Relaxed structures: Ga5AlN6

The amount of Si in Ga5AlN6 was varied, by putting it in place of one N atom (site 6 of 6) in cells of 36 and 12 atoms. In each cell the atoms and the lattice relaxed.

Si substituting for N (site 6 of 6) in Ga5AlN6 (P3m1), 5.56% Si, spin-polarized, relaxed in PBEsol (VASP):
{"group": "P31m", "cell": {"a": 5.548, "c": 15.788}, "sites": [["Al", "3c", 0, 0.6606, 0.5063], ["Ga", "1a", 0, 0, 0.0004], ["Ga", "1a", 0, 0, 0.3571], ["Ga", "1a", 0, 0, 0.6642], ["Ga", "2b", "1/3", "2/3", 0.3394], ["Ga", "2b", "1/3", "2/3", 0.6671], ["Ga", "2b", "1/3", "2/3", 0.9906], ["Ga", "3c", 0, 0.6257, 0.1578], ["Ga", "3c", 0, 0.6701, 0.83], ["N", "1a", 0, 0, 0.5394], ["N", "1a", 0, 0, 0.8741], ["N", "2b", "1/3", "2/3", 0.2102], ["N", "2b", "1/3", "2/3", 0.5437], ["N", "2b", "1/3", "2/3", 0.868], ["N", "3c", 0, 0.6543, 0.3865], ["N", "3c", 0, 0.6561, 0.0338], ["N", "3c", 0, 0.6689, 0.7064], ["Si", "1a", 0, 0, 0.2143]]}

Si substituting for N (site 6 of 6) in Ga5AlN6 (P3m1), 16.7% Si, relaxed in PBEsol (VASP):
12
Lattice="3.2065 0 0 -1.6032 2.7769 0 0 0 16.6959" pbc="T T T"
Ga 1.603 0.926 0.351
N 1.603 0.926 2.302
Ga 0 0 2.938
N 0 0 4.89
Ga 1.603 0.926 5.525
N 1.603 0.926 7.483
Al 0 0 8.046
N 0 0 9.943
Ga 1.603 0.926 10.599
Si 1.603 0.926 13.032
Ga 0 0 14.479
N 0 0 16.413
